Relaxed structures: SrNiSi2

One point defect at a time was put into SrNiSi2: Sr vacancy; Si interstitial; H interstitial. The perfect cell has 32 atoms. Its lattice was held, and the atoms relaxed.

SrNiSi2 (R3m), relaxed in PBEsol:
{"group": "R3m", "cell": {"a": 3.897, "c": 17.236}, "sites": [["Ni", "3a", 0, 0, 0.1812], ["Si", "3a", 0, 0, 0.5372], ["Si", "3a", 0, 0, 0.7974], ["Sr", "3a", 0, 0, 0.9998]]}

SrNiSi2 (R3m), relaxed in r2SCAN+SOC:
{"group": "R3m", "cell": {"a": 3.912, "c": 17.457}, "sites": [["Ni", "3a", 0, 0, 0.8187], ["Si", "3a", 0, 0, 0.2017], ["Si", "3a", 0, 0, 0.464], ["Sr", "3a", 0, 0, 0.9999]]}

A neutral Sr vacancy in SrNiSi2 (R3m), 32-atom cell, relaxed in r2SCAN:
{"group": "R3m", "cell": {"a": 7.825, "c": 34.907}, "sites": [["Ni", "3a", 0, 0, 0.4084], ["Ni", "3a", 0, 0, 0.9121], ["Ni", "9b", 0.0004, 0.5002, 0.4108], ["Ni", "9b", 0.1668, 0.3337, 0.2427], ["Si", "3a", 0, 0, 0.1002], ["Si", "3a", 0, 0, 0.2313], ["Si", "3a", 0, 0, 0.5997], ["Si", "3a", 0, 0, 0.7322], ["Si", "9b", 0.0018, 0.5009, 0.1007], ["Si", "9b", 0.0034, 0.5017, 0.7317], ["Si", "9b", 0.1667, 0.3334, 0.934], ["Si", "9b", 0.1671, 0.3341, 0.5649], ["Sr", "3a", 0, 0, 0.4995], ["Sr", "9b", 0.0002, 0.5001, 0.5001], ["Sr", "9b", 0.1678, 0.3356, 0.3329]]}

A neutral Sr vacancy in SrNiSi2 (R3m), 32-atom cell, relaxed in PBEsol:
{"group": "R3m", "cell": {"a": 7.795, "c": 34.472}, "sites": [["Ni", "3a", 0, 0, 0.0878], ["Ni", "3a", 0, 0, 0.5919], ["Ni", "9b", 0.0004, 0.5002, 0.0906], ["Ni", "9b", 0.1669, 0.3338, 0.9226], ["Si", "3a", 0, 0, 0.2682], ["Si", "3a", 0, 0, 0.3999], ["Si", "3a", 0, 0, 0.7688], ["Si", "3a", 0, 0, 0.8993], ["Si", "9b", 0.0009, 0.5005, 0.7689], ["Si", "9b", 0.1669, 0.3338, 0.7321], ["Si", "9b", 0.1679, 0.3358, 0.2323], ["Si", "9b", 0.1688, 0.3375, 0.6024], ["Sr", "3a", 0, 0, 0.5005], ["Sr", "9b", 0.0025, 0.5013, 0.0003], ["Sr", "9b", 0.1668, 0.3337, 0.8331]]}

A neutral Si interstitial in SrNiSi2 (R3m), 32-atom cell, relaxed in r2SCAN:
{"group": "R3m", "cell": {"a": 7.825, "c": 34.907}, "sites": [["Ni", "3a", 0, 0, 0.4112], ["Ni", "3a", 0, 0, 0.9105], ["Ni", "9b", 0.0132, 0.5066, 0.411], ["Ni", "9b", 0.1669, 0.3337, 0.2438], ["Si", "3a", 0, 0, 0.1018], ["Si", "3a", 0, 0, 0.2349], ["Si", "3a", 0, 0, 0.6018], ["Si", "3a", 0, 0, 0.7179], ["Si", "3a", 0, 0, 0.7848], ["Si", "9b", 0.0009, 0.5005, 0.2328], ["Si", "9b", 0.0032, 0.5016, 0.6015], ["Si", "9b", 0.0041, 0.5021, 0.7307], ["Si", "9b", 0.0146, 0.5073, 0.1017], ["Sr", "3a", 0, 0, 0.0013], ["Sr", "3a", 0, 0, 0.5031], ["Sr", "9b", 0.0111, 0.5055, 0.9993], ["Sr", "9b", 0.1704, 0.3408, 0.8369]]}

A neutral Si interstitial in SrNiSi2 (R3m), 32-atom cell, relaxed in PBEsol:
{"group": "R3m", "cell": {"a": 7.795, "c": 34.472}, "sites": [["Ni", "3a", 0, 0, 0.09], ["Ni", "3a", 0, 0, 0.5893], ["Ni", "9b", 0.0007, 0.5003, 0.0895], ["Ni", "9b", 0.1732, 0.3464, 0.9224], ["Si", "3a", 0, 0, 0.2144], ["Si", "3a", 0, 0, 0.2827], ["Si", "3a", 0, 0, 0.3975], ["Si", "3a", 0, 0, 0.7653], ["Si", "3a", 0, 0, 0.8979], ["Si", "9b", 0.1672, 0.3344, 0.1013], ["Si", "9b", 0.1687, 0.3374, 0.7314], ["Si", "9b", 0.1689, 0.3379, 0.6032], ["Si", "9b", 0.1742, 0.3484, 0.2311], ["Sr", "3a", 0, 0, 0.4969], ["Sr", "3a", 0, 0, 0.9986], ["Sr", "9b", 0.0089, 0.5045, 0.4964], ["Sr", "9b", 0.1727, 0.3454, 0.3338]]}

A neutral H interstitial in SrNiSi2 (R3m), 32-atom cell, relaxed in r2SCAN:
{"group": "R3m", "cell": {"a": 7.825, "c": 34.907}, "sites": [["H", "3a", 0, 0, 0.8561], ["Ni", "3a", 0, 0, 0.4069], ["Ni", "3a", 0, 0, 0.9023], ["Ni", "9b", 0.0002, 0.5001, 0.4074], ["Ni", "9b", 0.0006, 0.5003, 0.909], ["Si", "3a", 0, 0, 0.099], ["Si", "3a", 0, 0, 0.2295], ["Si", "3a", 0, 0, 0.6017], ["Si", "3a", 0, 0, 0.7305], ["Si", "9b", 0.0004, 0.5002, 0.73], ["Si", "9b", 0.0005, 0.5003, 0.0991], ["Si", "9b", 0.0033, 0.5017, 0.5987], ["Si", "9b", 0.0088, 0.5044, 0.2316], ["Sr", "3a", 0, 0, 0.4977], ["Sr", "3a", 0, 0, 0.9971], ["Sr", "9b", 0.0007, 0.5004, 0.9984], ["Sr", "9b", 0.001, 0.5005, 0.4991]]}

A neutral H interstitial in SrNiSi2 (R3m), 32-atom cell, relaxed in PBEsol:
{"group": "R3m", "cell": {"a": 7.795, "c": 34.472}, "sites": [["H", "3a", 0, 0, 0.1443], ["Ni", "3a", 0, 0, 0.0977], ["Ni", "3a", 0, 0, 0.593], ["Ni", "9b", 0.1668, 0.3336, 0.9259], ["Ni", "9b", 0.167, 0.334, 0.4244], ["Si", "3a", 0, 0, 0.2701], ["Si", "3a", 0, 0, 0.398], ["Si", "3a", 0, 0, 0.7707], ["Si", "3a", 0, 0, 0.9006], ["Si", "9b", 0.1667, 0.3334, 0.2337], ["Si", "9b", 0.1668, 0.3336, 0.6038], ["Si", "9b", 0.1686, 0.3372, 0.7341], ["Si", "9b", 0.1708, 0.3416, 0.1025], ["Sr", "3a", 0, 0, 0.0026], ["Sr", "3a", 0, 0, 0.5022], ["Sr", "9b", 0.0001, 0.5001, 0.5009], ["Sr", "9b", 0.1671, 0.3341, 0.3348]]}

A neutral H interstitial in SrNiSi2 (R3m), 32-atom cell, relaxed in r2SCAN+SOC:
{"group": "R3m", "cell": {"a": 7.825, "c": 34.914}, "sites": [["H", "3a", 0, 0, 0.8561], ["Ni", "3a", 0, 0, 0.4069], ["Ni", "3a", 0, 0, 0.9022], ["Ni", "9b", 0.0002, 0.5001, 0.4075], ["Ni", "9b", 0.0006, 0.5003, 0.909], ["Si", "3a", 0, 0, 0.0989], ["Si", "3a", 0, 0, 0.2295], ["Si", "3a", 0, 0, 0.6017], ["Si", "3a", 0, 0, 0.7305], ["Si", "9b", 0.0004, 0.5002, 0.73], ["Si", "9b", 0.0005, 0.5003, 0.0991], ["Si", "9b", 0.0033, 0.5017, 0.5987], ["Si", "9b", 0.0088, 0.5044, 0.2316], ["Sr", "3a", 0, 0, 0.4977], ["Sr", "3a", 0, 0, 0.9971], ["Sr", "9b", 0.0007, 0.5004, 0.9984], ["Sr", "9b", 0.001, 0.5005, 0.4991]]}
